Relaxed structures: Cd2SSe

Films of Cd2SSe with (10-10) faces were cut to different thicknesses. Each has the bulk's composition, and bare surfaces. Indices refer to the conventional cell of the ordered crystal (P63mc). The in-plane lattice was held at the bulk's, and all atoms relaxed.

The (10-10) surface of Cd2SSe (P63mc), 3.7 Å film, relaxed in r2SCAN (VASP):
8
Lattice="4.2513 0 0 0 13.8759 0 0 0 15.4337" pbc="T T F"
Se 2.126 11.275 6.283
S 0 1.178 6.852
Cd 2.126 13.785 6.869
Cd 0 10.186 7.262
Cd 0 3.248 8.172
Cd 2.126 6.847 8.564
S 0 8.116 8.581
Se 2.126 4.337 9.151

The (10-10) surface of Cd2SSe (P63mc), 3.7 Å film, relaxed in PBEsol (VASP):
8
Lattice="4.215 0 0 0 13.766 0 0 0 15.4337" pbc="T T F"
Se 2.108 11.183 6.273
S 0 1.179 6.829
Cd 2.108 13.674 6.884
Cd 0 10.1 7.265
Cd 0 3.217 8.169
Cd 2.108 6.791 8.55
S 0 8.062 8.605
Se 2.108 4.3 9.161

The (10-10) surface of Cd2SSe (P63mc), 7.3 Å film, relaxed in r2SCAN (VASP):
16
Lattice="4.2513 0 0 0 13.8759 0 0 0 19.0842" pbc="T T F"
S 0 0.86 6.265
Cd 0 3.095 7.132
Cd 2.126 13.769 7.257
Se 2.126 11.156 7.456
Se 2.126 4.546 7.619
Cd 2.126 6.962 8.589
Cd 0 10.599 8.819
S 0 7.985 9.314
S 2.126 1.047 9.77
Cd 2.126 3.661 10.265
Cd 0 0.024 10.495
Se 0 11.484 11.465
Se 0 4.218 11.628
Cd 0 6.831 11.828
Cd 2.126 10.033 11.952
S 2.126 7.798 12.82

The (10-10) surface of Cd2SSe (P63mc), 7.3 Å film, relaxed in PBEsol (VASP):
16
Lattice="4.215 0 0 0 13.766 0 0 0 19.0842" pbc="T T F"
S 0 0.835 6.299
Cd 0 3.057 7.163
Cd 2.108 13.663 7.32
Se 2.108 11.063 7.476
Se 2.108 4.513 7.609
Cd 2.108 6.904 8.598
Cd 0 10.538 8.856
S 0 7.933 9.307
S 2.108 1.05 9.777
Cd 2.108 3.655 10.228
Cd 0 0.021 10.486
Se 0 11.396 11.475
Se 0 4.18 11.608
Cd 0 6.78 11.764
Cd 2.108 9.94 11.922
S 2.108 7.718 12.785

The (10-10) surface of Cd2SSe (P63mc), 11.0 Å film, relaxed in r2SCAN (VASP):
24
Lattice="4.2513 0 0 0 13.8759 0 0 0 22.7347" pbc="T T F"
S 0 0.763 6.326
Cd 0 3.02 7.079
Se 2.126 11.098 7.378
Cd 2.126 13.714 7.386
Se 2.126 4.475 7.591
Cd 2.126 6.907 8.514
Cd 0 10.653 8.771
S 0 7.972 9.188
S 2.126 0.934 9.898
Cd 2.126 3.46 10.171
Cd 0 0.19 11.076
Se 0 4.46 11.373
Se 0 11.398 11.362
Cd 0 7.128 11.658
Cd 2.126 10.398 12.564
S 2.126 7.872 12.836
S 0 1.034 13.547
Cd 0 3.715 13.963
Cd 2.126 13.845 14.221
Se 2.126 11.413 15.144
Cd 2.126 6.776 15.348
Se 2.126 4.16 15.357
Cd 0 9.958 15.656
S 0 7.701 16.408

The (10-10) surface of Cd2SSe (P63mc), 11.0 Å film, relaxed in PBEsol (VASP):
24
Lattice="4.215 0 0 0 13.766 0 0 0 22.7347" pbc="T T F"
S 0 0.74 6.372
Cd 0 2.981 7.128
Se 2.108 11.011 7.401
Cd 2.108 13.611 7.452
Se 2.108 4.439 7.607
Cd 2.108 6.842 8.556
Cd 0 10.58 8.801
S 0 7.924 9.2
S 2.108 0.925 9.916
Cd 2.108 3.438 10.16
Cd 0 0.192 11.094
Se 0 4.426 11.369
Se 0 11.309 11.366
Cd 0 7.075 11.641
Cd 2.108 10.321 12.574
S 2.108 7.808 12.818
S 0 1.041 13.535
Cd 0 3.697 13.934
Cd 2.108 13.725 14.178
Se 2.108 11.322 15.128
Se 2.108 4.128 15.333
Cd 2.108 6.728 15.282
Cd 0 9.864 15.607
S 0 7.623 16.363
